TlMnTiO4 (Pnma)

The starting structure is that of NaTi2O4 (Pnma), with the Ti on one of its sites replaced by Mn, and Na replaced by Tl.

Method
VASP relaxed the atoms and the lattice in PBE+U, with PBE PAW potentials (O, Ti_pv, Mn_pv, Tl_d), a 520 eV cutoff, Gaussian smearing of 0.05 eV, U = 3.9 eV on Mn d and 2×8×2 k-points along the computed cell's own vectors. r2SCAN was run once at that geometry, with no U, from the same starting spins. The spins are collinear and spin–orbit coupling is left out, so no moment has an orbital part. An atom's moment is the part within a sphere round it, so the atoms' moments needn't add up to the cell's. In a test, such moments on V to Ni lay typically 0.2 to 0.4 μB from measured ordered moments. In a test, a search of spin orders like the one below ended with antiparallel spins for three in four known antiferromagnets, and with parallel ones for seven in eight ferromagnets.

Computing times, on virtual CPUs of a shared Intel Xeon server
Method | k-points | Work | Runs | Total CPU time
PBE+U (VASP) | 2×8×2 | 1 cell of 28 atoms, relaxed | 6 | 6.3 h
r2SCAN (VASP) | 2×8×2 | 1 cell of 28 atoms, fixed geometry | 1 | 2.5 h
A total includes any relaxation, mostly from another method's geometry, and further runs for band edges, spin states, other properties or references, whose cells and meshes can differ.

The atoms moved far, or the cell changed much in shape, as it relaxed. So its bonds may not be those of the starting structure. The PBE+U formation energy is against the pure elements, each relaxed by the same method but with no U on Mn. It includes the fitted corrections of Wang et al. (2021) that the Materials Project uses: −0.687 eV for each O and −1.668 eV for each Mn. In a test on known compounds, such values lay typically 0.05 eV per atom from measured enthalpies, and over 0.18 in one case of ten. It doesn't show whether the crystal is stable against other compounds.

Structure
The crystal is orthorhombic (Pnma). Its 28-atom cell in extended XYZ format, in Å:
28
Lattice="12.2719 0 0 0 2.9854 0 0 0 10.9004" pbc="T T T"
O 5.33 2.239 6.152
O 6.942 0.746 4.748
O 11.466 2.239 10.198
O 0.806 0.746 0.702
O 0.303 2.239 3.052
O 11.969 0.746 7.848
O 6.439 2.239 2.398
O 5.833 0.746 8.502
O 1.221 2.239 5.411
O 11.051 0.746 5.489
O 7.357 2.239 0.039
O 4.915 0.746 10.861
O 4.456 0.746 3.851
O 7.816 2.239 7.049
O 10.592 0.746 1.599
O 1.68 2.239 9.301
Ti 5.561 2.239 4.215
Ti 6.711 0.746 6.686
Ti 11.697 2.239 1.235
Ti 0.575 0.746 9.665
Mn 0.65 0.746 4.262
Mn 11.622 2.239 6.638
Mn 6.786 0.746 1.188
Mn 5.486 2.239 9.712
Tl 3.046 0.746 6.922
Tl 9.226 2.239 3.978
Tl 9.182 0.746 9.429
Tl 3.09 2.239 1.472

Spin moments in μB, in the same order of atoms:
PBE+U: 0.00 0.00 0.00 0.00 −0.04 0.04 −0.04 0.04 −0.11 0.11 −0.11 0.11 0.00 0.00 0.00 0.00 0.01 −0.01 0.01 −0.01 3.87 −3.87 3.87 −3.87 −0.01 0.01 −0.01 0.01
r2SCAN: 0.00 0.00 0.00 0.00 0.00 0.00 0.00 0.00 −0.08 0.08 −0.08 0.08 0.00 0.00 0.00 0.00 0.01 −0.01 0.01 −0.01 3.72 −3.72 3.72 −3.72 0.00 0.00 0.00 0.00

Results
Property | Method and value
Net spin moment of the 28-atom cell | PBE+U gives 0.00 μB, r2SCAN gives 0.00 μB
Formation energy | PBE+U gives −2.386 eV/atom
Volume | PBE+U gives 14.26 Å³ per atom

In PBE+U the state given has antiparallel spins that cancel, and a gap at the computed k-points. Its spins started with sizes of 5 μB on Mn. The crystal was first relaxed from a start with parallel spins, and two other patterns of signs were then tried at that geometry. The lower lay 12 meV per atom of Mn below the first state, so it was relaxed in its turn and is the one given. The first had parallel spins, with a net moment of 16.00 μB for this cell. An order that wasn't tried may lie lower. The relaxation kept the symmetry of the atoms and their starting spins. Any distortions of under 0.02 Å were then averaged out.